Relaxed structures: MgZn7S4Se4

One point defect at a time was put into MgZn7S4Se4: S vacancy (site 1 of 4); S vacancy (site 3 of 4); Li interstitial. The perfect cell has 48 atoms. Its lattice was held, and the atoms relaxed.

A neutral S vacancy (site 1 of 4) in MgZn7S4Se4 (P3m1), 48-atom cell, relaxed in r2SCAN:
{"group": "P31m", "cell": {"a": 6.804, "c": 25.794}, "sites": [["Mg", "1a", 0, 0, 0.7566], ["Mg", "2b", "1/3", "2/3", 0.7619], ["S", "1a", 0, 0, 0.1527], ["S", "2b", "1/3", "2/3", 0.1495], ["S", "2b", "1/3", "2/3", 0.9085], ["S", "3c", 0, 0.3259, 0.7937], ["S", "3c", 0, 0.3341, 0.5323], ["Se", "1a", 0, 0, 0.4073], ["Se", "1a", 0, 0, 0.6569], ["Se", "2b", "1/3", "2/3", 0.4073], ["Se", "2b", "1/3", "2/3", 0.6601], ["Se", "3c", 0, 0.3147, 0.0254], ["Se", "3c", 0, 0.335, 0.2768], ["Zn", "1a", 0, 0, 0.2434], ["Zn", "1a", 0, 0, 0.5035], ["Zn", "1a", 0, 0, 0.9688], ["Zn", "2b", "1/3", "2/3", 0], ["Zn", "2b", "1/3", "2/3", 0.2409], ["Zn", "2b", "1/3", "2/3", 0.5032], ["Zn", "3c", 0, 0.3217, 0.885], ["Zn", "3c", 0, 0.3276, 0.1215], ["Zn", "3c", 0, 0.3337, 0.3725], ["Zn", "3c", 0, 0.3361, 0.6233]]}

A neutral S vacancy (site 1 of 4) in MgZn7S4Se4 (P3m1), 48-atom cell, relaxed in PBEsol:
{"group": "P31m", "cell": {"a": 6.765, "c": 25.667}, "sites": [["Mg", "1a", 0, 0, 0.2437], ["Mg", "2b", "1/3", "2/3", 0.2374], ["S", "1a", 0, 0, 0.8473], ["S", "2b", "1/3", "2/3", 0.091], ["S", "2b", "1/3", "2/3", 0.851], ["S", "3c", 0, 0.3248, 0.2051], ["S", "3c", 0, 0.3342, 0.468], ["Se", "1a", 0, 0, 0.3437], ["Se", "1a", 0, 0, 0.5929], ["Se", "2b", "1/3", "2/3", 0.3399], ["Se", "2b", "1/3", "2/3", 0.5929], ["Se", "3c", 0, 0.3125, 0.9748], ["Se", "3c", 0, 0.3353, 0.7235], ["Zn", "1a", 0, 0, 0.032], ["Zn", "1a", 0, 0, 0.4966], ["Zn", "1a", 0, 0, 0.7567], ["Zn", "2b", "1/3", "2/3", 0.4969], ["Zn", "2b", "1/3", "2/3", 0.7597], ["Zn", "2b", "1/3", "2/3", 0.9999], ["Zn", "3c", 0, 0.3187, 0.1139], ["Zn", "3c", 0, 0.3271, 0.8787], ["Zn", "3c", 0, 0.3338, 0.6278], ["Zn", "3c", 0, 0.3368, 0.377]]}

A neutral S vacancy (site 3 of 4) in MgZn7S4Se4 (P3m1), 48-atom cell, relaxed in r2SCAN:
{"group": "P31m", "cell": {"a": 6.804, "c": 25.794}, "sites": [["Mg", "3c", 0, 0.6715, 0.7506], ["S", "1a", 0, 0, 0.7864], ["S", "2b", "1/3", "2/3", 0.5323], ["S", "2b", "1/3", "2/3", 0.7835], ["S", "3c", 0, 0.6655, 0.905], ["S", "3c", 0, 0.666, 0.1562], ["Se", "1a", 0, 0, 0.0311], ["Se", "1a", 0, 0, 0.2805], ["Se", "2b", "1/3", "2/3", 0.0312], ["Se", "2b", "1/3", "2/3", 0.2833], ["Se", "3c", 0, 0.6729, 0.4129], ["Se", "3c", 0, 0.6865, 0.6495], ["Zn", "1a", 0, 0, 0.1273], ["Zn", "1a", 0, 0, 0.375], ["Zn", "1a", 0, 0, 0.5923], ["Zn", "1a", 0, 0, 0.877], ["Zn", "2b", "1/3", "2/3", 0.127], ["Zn", "2b", "1/3", "2/3", 0.3796], ["Zn", "2b", "1/3", "2/3", 0.6236], ["Zn", "2b", "1/3", "2/3", 0.875], ["Zn", "3c", 0, 0.6641, 0.2472], ["Zn", "3c", 0, 0.6662, 0.996], ["Zn", "3c", 0, 0.6789, 0.5091]]}

A neutral S vacancy (site 3 of 4) in MgZn7S4Se4 (P3m1), 48-atom cell, relaxed in PBEsol:
{"group": "P31m", "cell": {"a": 6.765, "c": 25.667}, "sites": [["Mg", "3c", 0, 0.672, 0.2499], ["S", "1a", 0, 0, 0.2129], ["S", "2b", "1/3", "2/3", 0.2162], ["S", "2b", "1/3", "2/3", 0.4679], ["S", "3c", 0, 0.6653, 0.0949], ["S", "3c", 0, 0.666, 0.8437], ["Se", "1a", 0, 0, 0.7196], ["Se", "1a", 0, 0, 0.9687], ["Se", "2b", "1/3", "2/3", 0.7163], ["Se", "2b", "1/3", "2/3", 0.9686], ["Se", "3c", 0, 0.6735, 0.5868], ["Se", "3c", 0, 0.6894, 0.3516], ["Zn", "1a", 0, 0, 0.1225], ["Zn", "1a", 0, 0, 0.4097], ["Zn", "1a", 0, 0, 0.6252], ["Zn", "1a", 0, 0, 0.8724], ["Zn", "2b", "1/3", "2/3", 0.1248], ["Zn", "2b", "1/3", "2/3", 0.3768], ["Zn", "2b", "1/3", "2/3", 0.62], ["Zn", "2b", "1/3", "2/3", 0.8727], ["Zn", "3c", 0, 0.6637, 0.7527], ["Zn", "3c", 0, 0.6662, 0.0039], ["Zn", "3c", 0, 0.6814, 0.4905]]}

A neutral Li interstitial in MgZn7S4Se4 (P3m1), 48-atom cell, spin-polarized, relaxed in r2SCAN:
{"group": "P31m", "cell": {"a": 6.804, "c": 25.794}, "sites": [["Li", "1a", 0, 0, 0.8361], ["Mg", "3c", 0, 0.3424, 0.7516], ["S", "3c", 0, 0.3172, 0.906], ["S", "3c", 0, 0.3331, 0.1533], ["S", "3c", 0, 0.6669, 0.5283], ["S", "3c", 0, 0.6752, 0.7877], ["Se", "3c", 0, 0.3334, 0.4056], ["Se", "3c", 0, 0.3339, 0.6531], ["Se", "3c", 0, 0.6646, 0.0306], ["Se", "3c", 0, 0.6666, 0.2774], ["Zn", "3c", 0, 0.3305, 0.9977], ["Zn", "3c", 0, 0.3333, 0.2438], ["Zn", "3c", 0, 0.3334, 0.5005], ["Zn", "3c", 0, 0.6411, 0.8818], ["Zn", "3c", 0, 0.6663, 0.1266], ["Zn", "3c", 0, 0.6667, 0.3721], ["Zn", "3c", 0, 0.6667, 0.618]]}

A neutral Li interstitial in MgZn7S4Se4 (P3m1), 48-atom cell, spin-polarized, relaxed in PBEsol:
{"group": "P31m", "cell": {"a": 6.765, "c": 25.667}, "sites": [["Li", "1a", 0, 0, 0.1641], ["Mg", "3c", 0, 0.3429, 0.2486], ["S", "3c", 0, 0.3184, 0.0934], ["S", "3c", 0, 0.3331, 0.8468], ["S", "3c", 0, 0.6668, 0.4723], ["S", "3c", 0, 0.6754, 0.2113], ["Se", "3c", 0, 0.3333, 0.5946], ["Se", "3c", 0, 0.3337, 0.3474], ["Se", "3c", 0, 0.6647, 0.969], ["Se", "3c", 0, 0.6666, 0.7227], ["Zn", "3c", 0, 0.3307, 0.0019], ["Zn", "3c", 0, 0.3333, 0.7564], ["Zn", "3c", 0, 0.3334, 0.4997], ["Zn", "3c", 0, 0.6427, 0.1181], ["Zn", "3c", 0, 0.6663, 0.8729], ["Zn", "3c", 0, 0.6665, 0.3826], ["Zn", "3c", 0, 0.6667, 0.6281]]}
